Relaxed structures: Lu4Ti3O12

Hydrostatic pressure was applied to Lu4Ti3O12. The atoms and the lattice relaxed at each pressure.

Lu4Ti3O12 (R-3), at 4 GPa, relaxed in r2SCAN (VASP):
{"group": "R-3", "cell": {"a": 5.36, "c": 24.928}, "sites": [["Lu", "6c", 0, 0, 0.1423], ["Lu", "6c", 0, 0, 0.2819], ["O", "18f", 0.0057, 0.4098, 0.2922], ["O", "18f", 0.0185, 0.6109, 0.877], ["Ti", "3a", 0, 0, 0], ["Ti", "6c", 0, 0, 0.4232]]}

Lu4Ti3O12 (R-3), at 4 GPa, relaxed in PBEsol (VASP):
{"group": "R-3", "cell": {"a": 5.336, "c": 24.751}, "sites": [["Lu", "6c", 0, 0, 0.1416], ["Lu", "6c", 0, 0, 0.2817], ["O", "18f", 0.0056, 0.4098, 0.292], ["O", "18f", 0.0197, 0.6109, 0.8767], ["Ti", "3a", 0, 0, 0], ["Ti", "6c", 0, 0, 0.4237]]}

Lu4Ti3O12 (R-3), at 4 GPa, relaxed in rev-vdW-DF2 (CP2K):
{"group": "R-3", "cell": {"a": 5.361, "c": 24.78}, "sites": [["Lu", "6c", 0, 0, 0.1412], ["Lu", "6c", 0, 0, 0.2824], ["O", "18f", 0.0058, 0.4089, 0.292], ["O", "18f", 0.0202, 0.612, 0.8767], ["Ti", "3a", 0, 0, 0], ["Ti", "6c", 0, 0, 0.4241]]}

Lu4Ti3O12 (R-3), at 8 GPa, relaxed in r2SCAN (VASP):
{"group": "R-3", "cell": {"a": 5.339, "c": 24.579}, "sites": [["Lu", "6c", 0, 0, 0.1409], ["Lu", "6c", 0, 0, 0.2826], ["O", "18f", 0.0058, 0.4111, 0.292], ["O", "18f", 0.0202, 0.6101, 0.8767], ["Ti", "3a", 0, 0, 0], ["Ti", "6c", 0, 0, 0.4242]]}

Lu4Ti3O12 (R-3), at 8 GPa, relaxed in PBEsol (VASP):
{"group": "R-3", "cell": {"a": 5.316, "c": 24.386}, "sites": [["Lu", "6c", 0, 0, 0.1403], ["Lu", "6c", 0, 0, 0.2827], ["O", "18f", 0.006, 0.4113, 0.2918], ["O", "18f", 0.0216, 0.6103, 0.8764], ["Ti", "3a", 0, 0, 0], ["Ti", "6c", 0, 0, 0.4247]]}

Lu4Ti3O12 (R-3), at 16 GPa, relaxed in r2SCAN (VASP):
{"group": "R-3", "cell": {"a": 5.302, "c": 23.995}, "sites": [["Lu", "6c", 0, 0, 0.1389], ["Lu", "6c", 0, 0, 0.2839], ["O", "18f", 0.0065, 0.5932, 0.2917], ["O", "18f", 0.0233, 0.4138, 0.8762], ["Ti", "3a", 0, 0, 0], ["Ti", "6c", 0, 0, 0.4259]]}

Lu4Ti3O12 (R-3), at 16 GPa, relaxed in PBEsol (VASP):
{"group": "R-3", "cell": {"a": 5.279, "c": 23.784}, "sites": [["Lu", "6c", 0, 0, 0.1381], ["Lu", "6c", 0, 0, 0.284], ["O", "18f", 0.0068, 0.5931, 0.2914], ["O", "18f", 0.0251, 0.4151, 0.8759], ["Ti", "3a", 0, 0, 0], ["Ti", "6c", 0, 0, 0.4266]]}
